Relaxed structures: MgZn4O5

In MgZn4O5, one Zn atom in 12 (site 3 of 4) was replaced by Al, Ga or In. All runs used one cell of 30 atoms, in which the atoms and the lattice relaxed.

Al substituting for Zn (site 3 of 4) in MgZn4O5 (R3m), 1 in 12, relaxed in PBE:
30
Lattice="-4.8979 -2.8278 0.0021 0.0012 -5.6577 0.001 1.6284 0.9402 13.2829" pbc="T T T"
Zn -3.267 -5.655 0.006
Zn -4.894 -2.826 0.01
Zn -1.632 -2.832 0.005
O -3.263 -3.772 0.691
O 0.001 -3.77 0.69
O -1.634 -0.943 0.681
Mg -3.262 -3.774 2.681
Mg -0.001 -3.768 2.68
Mg -1.638 -0.946 2.674
O -1.625 -4.722 3.323
O -3.275 -1.891 3.323
O -0.002 -1.876 3.322
Zn -1.639 -4.714 5.3
Zn -3.262 -1.884 5.3
Zn -0.002 -1.892 5.299
O -3.267 -5.658 5.986
O -1.635 -2.83 5.985
O -0.002 -0.001 6.151
Zn -3.267 -5.658 7.96
Zn -1.634 -2.83 7.959
Al -0.003 -0.001 7.955
O -0.001 -3.943 8.559
O -3.414 -3.688 8.56
O -1.489 -0.86 8.559
Zn -3.279 -3.766 10.653
Zn -0.001 -3.786 10.652
Zn -1.625 -0.938 10.652
O -1.647 -4.709 11.26
O -3.256 -1.88 11.263
O -0.003 -1.902 11.259

Ga substituting for Zn (site 3 of 4) in MgZn4O5 (R3m), 1 in 12, relaxed in PBE:
30
Lattice="-4.9126 -2.8363 0.0018 0.0011 -5.6744 0.0009 1.6338 0.9433 13.3256" pbc="T T T"
Zn -3.276 -5.673 0.014
Zn -1.637 -2.839 0.013
Zn 0.002 0.001 0.014
O -3.274 -3.783 0.691
O 0.001 -3.782 0.69
O -1.638 -0.946 0.685
Mg -3.274 -3.784 2.682
Mg -0.001 -3.781 2.681
Mg -1.641 -0.948 2.678
O -1.633 -4.733 3.318
O -3.281 -1.895 3.318
O -0.002 -1.886 3.317
Zn -1.655 -4.721 5.298
Zn -3.261 -1.883 5.298
Zn -0.002 -1.911 5.297
O -3.277 -5.675 5.995
O -1.639 -2.838 5.994
O -0.002 -0.001 6.082
Zn -3.276 -5.675 7.974
Zn -1.639 -2.838 7.973
Ga -0.002 -0.001 7.983
O -0.001 -3.874 8.624
O -3.354 -3.739 8.625
O -1.562 -0.902 8.624
Zn -3.281 -3.781 10.709
Zn -0.001 -3.789 10.708
Zn -1.636 -0.945 10.708
O -1.645 -4.726 11.314
O -3.272 -1.889 11.316
O -0.002 -1.9 11.313

In substituting for Zn (site 3 of 4) in MgZn4O5 (R3m), 1 in 12, relaxed in PBE:
30
Lattice="-4.9426 -2.8536 0.0008 0.0005 -5.7081 0.0004 1.6459 0.9503 13.432" pbc="T T T"
Zn -3.292 -5.709 0.031
Zn -1.647 -2.851 0.031
Zn -0.003 -0.002 0.027
O -3.296 -3.804 0.693
O 0 -3.807 0.693
O -1.646 -0.951 0.7
Mg -3.298 -3.803 2.688
Mg 0 -3.809 2.688
Mg -1.644 -0.949 2.693
O -1.653 -4.753 3.305
O -3.29 -1.9 3.305
O 0.001 -1.91 3.304
Zn -1.681 -4.737 5.295
Zn -3.263 -1.884 5.295
Zn 0 -1.942 5.295
O -0.001 0 5.916
O -3.295 -5.708 6.018
O -1.648 -2.854 6.017
Zn -3.296 -5.709 8.023
Zn -1.649 -2.855 8.023
In -0.001 -0.001 8.043
O -3.221 -3.849 8.784
O -0.001 -3.72 8.784
O -1.724 -0.995 8.784
Zn -3.28 -3.816 10.829
Zn -0.002 -3.787 10.828
Zn -1.665 -0.961 10.828
O -3.308 -1.91 11.45
O -1.638 -4.764 11.452
O -0.001 -1.891 11.452
